Crystal record: Ba2SrCu6Ga3 (C2/m)

Ba2SrCu6Ga3 was built from BaCu2Ga (R-3m) by replacing 33.3% of the Ba by Sr in an ordered pattern.

Our DFT code relaxed the cell in r2SCAN, with our DFT code's soft PAW datasets, plane waves to 500 eV, Gaussian smearing of 0.1 eV. A copy was also relaxed with the hybrid HSE06 (our DFT code), PBEsol (our DFT code) and the machine-learned potential MACE-MPA-0.

Computing times, on virtual CPUs of a shared AMD EPYC server
Method | k-points | One run
r2SCAN (our DFT code) | 6×5×5 | 2.8 min on 1 CPU
PBEsol (our DFT code) | 6×5×5 | 1.7 min on 1 CPU
rMS-RPBEl (VASP) | 6×5×5 | not given
r2SCAN+SOC (our DFT code) | 6×5×5 | 1.9 min on 4 CPUs
HISS (our DFT code) | 6×5×5 | 78 s on 8 CPUs
HSE06 (our DFT code) | 6×5×5 | 75 s on 8 CPUs
MACE-MPA-0 | n/a | under 1 s on 1 CPU
One run is the wall time to compute the 12-atom cell from scratch, at fixed geometry with those k-points, plus any analysis of its bands, orbitals and charges, which differs between methods.

HSE06 tends to make a metal's bands too wide and its moments too large, so a GGA is often nearer to measurement. The density of states is a broadened average over interpolated bands, and can be 20% or more from the value at the Fermi level itself.

data_Ba2SrCu6Ga3
_symmetry_space_group_name_H-M 'C2/m'
_symmetry_Int_Tables_number 12
_cell_length_a 7.424
_cell_length_b 12.854
_cell_length_c 6.038
_cell_angle_alpha 90
_cell_angle_beta 114.17
_cell_angle_gamma 90
loop_
_atom_site_label
_atom_site_fract_x
_atom_site_fract_y
_atom_site_fract_z
Cu1 0.1819 0 0.5481
Cu2 0.3125 0.1661 0.439
Ga1 0 0.1666 0.5
Ga2 0 0.5 0.5
Sr1 0 0 0
Ba1 0 0.3331 0

Property | Method and value
Formation energy (eV/atom) | r2SCAN gives −0.250, HSE06 gives −0.248, PBEsol gives −0.222, MACE-MPA-0 gives −0.234
Volume per atom (Å³) | r2SCAN gives 21.90, HSE06 gives 22.60, PBEsol gives 21.26, MACE-MPA-0 gives 22.72
Bulk modulus (GPa) | PBEsol gives 58, MACE-MPA-0 gives 45
Density of states within 0.4 eV of E_F (states/eV per atom) | r2SCAN gives 0.54, HSE06 gives 0.47, PBEsol gives 0.56

It has no band gap in r2SCAN. It has none in HISS or HSE06 either. With 8×7×7 k-points in place of 6×5×5, r2SCAN gives a density of states within 0.4 eV of E_F of 0.45 states/eV per atom.

At 0 K, r2SCAN finds no imaginary vibration at the zone centre. Its r2SCAN energy of mixing from BaCu2Ga and SrCu2Ga in the R-3m structure is +3 meV/atom.